Relaxed structures: TaNb2Ru3

Biaxial strain was applied to TaNb2Ru3 in the (100) plane. Positive strain is tensile. The atoms and the rest of the lattice relaxed, so that the only stress is the imposed one.

TaNb2Ru3 (P4/mmm), -1.2% biaxial strain in the (100) plane, relaxed in PBE (VASP):
{"group": "Pmmm", "cell": {"a": 3.024, "b": 3.101, "c": 10.136}, "sites": [["Nb", "2q", 0, 0, 0.3336], ["Ru", "1h", 0.5, 0.5, 0.5], ["Ru", "2t", 0.5, 0.5, 0.1573], ["Ta", "1a", 0, 0, 0]]}

TaNb2Ru3 (P4/mmm), -2.4% biaxial strain in the (100) plane, relaxed in PBE (VASP):
{"group": "Pmmm", "cell": {"a": 2.987, "b": 3.152, "c": 10.013}, "sites": [["Nb", "2q", 0, 0, 0.3338], ["Ru", "1h", 0.5, 0.5, 0.5], ["Ru", "2t", 0.5, 0.5, 0.1586], ["Ta", "1a", 0, 0, 0]]}

TaNb2Ru3 (P4/mmm), -3.6% biaxial strain in the (100) plane, relaxed in PBE (VASP):
{"group": "Pmmm", "cell": {"a": 2.95, "b": 3.229, "c": 9.89}, "sites": [["Nb", "2q", 0, 0, 0.3339], ["Ru", "1h", 0.5, 0.5, 0.5], ["Ru", "2t", 0.5, 0.5, 0.1606], ["Ta", "1a", 0, 0, 0]]}

TaNb2Ru3 (P4/mmm), -3.6% biaxial strain in the (100) plane, other dimensions held, relaxed in PBE (VASP):
{"group": "Pmmm", "cell": {"a": 2.95, "b": 3.06, "c": 9.89}, "sites": [["Nb", "2q", 0, 0, 0.3338], ["Ru", "1h", 0.5, 0.5, 0.5], ["Ru", "2t", 0.5, 0.5, 0.1602], ["Ta", "1a", 0, 0, 0]]}
